Computed properties of Cd2Be3S2Te3 (R3m)

This crystal was built from Cd2Hg3S2Te3 (R3m; itself made from HgTe by substitution) by replacing Hg by Be.

How was it computed?
Structure relaxed by r2SCAN in our DFT code. Also run on that structure: the hybrid HSE06 (VASP). Relaxed separately: PBEsol (our DFT code).

Computing times, on virtual CPUs of a shared AMD EPYC server
Method | k-points | One run
r2SCAN (our DFT code) | 7×7×7 | 1.9 min on 1 CPU
PBEsol (our DFT code) | 7×7×7 | 71 s on 1 CPU
r2SCAN+rVV10 (our DFT code) | 7×7×7 | 66 s on 1 CPU
HLE17 (VASP) | 7×7×7 | not given
PBE0 (VASP) | 4×4×4 | not given
HSE06 (VASP) | 4×4×4 | not given
One run is the wall time to compute the 10-atom cell from scratch, at fixed geometry with those k-points, plus any analysis of its bands, orbitals and charges, which differs between methods.

A machine-learned potential finds that this structure, once disturbed, distorts and gains at least 35 meV per atom. Spin-orbit coupling is left out of the properties listed below, though the crystal holds Te. The formation energy's elemental references include the S8 molecule.

What does the calculation predict?
Property | Method and value
Band gap (eV) | r2SCAN gives 0.60, HSE06 gives 0.98, PBEsol gives 0.15
Formation energy (eV/atom) | r2SCAN gives −0.529, PBEsol gives −0.395
Volume per atom (Å³) | r2SCAN gives 23.81, PBEsol gives 23.14
Harmonic-mean electron mass (m_e) | r2SCAN gives 0.240

In r2SCAN the gap is direct; the valence edge is mainly Te p. PBE0 typically makes a semiconductor's gap 0.5 eV too wide. The hybrid PBE0 in the program VASP disagrees on the band gap, giving 1.64 eV.

What is known of its stability?
At 0 K, r2SCAN finds no imaginary vibration at the zone centre, though the machine-learned potential PET-OMAD-S+D3(BJ) finds a vibration that is very soft or unstable.

Where are the atoms?
data_Cd2Be3S2Te3
_symmetry_space_group_name_H-M 'R3m'
_symmetry_Int_Tables_number 160
_cell_length_a 4.034
_cell_length_b 4.034
_cell_length_c 50.682
_cell_angle_alpha 90
_cell_angle_beta 90
_cell_angle_gamma 120
loop_
_atom_site_label
_atom_site_fract_x
_atom_site_fract_y
_atom_site_fract_z
S1 0 0 0.0535
S2 0 0 0.4561
Cd1 0 0 0.0043
Cd2 0 0 0.406
Te1 0 0 0.8484
Te2 0 0 0.2458
Te3 0 0 0.6429
Be1 0 0 0.8004
Be2 0 0 0.1976
Be3 0 0 0.595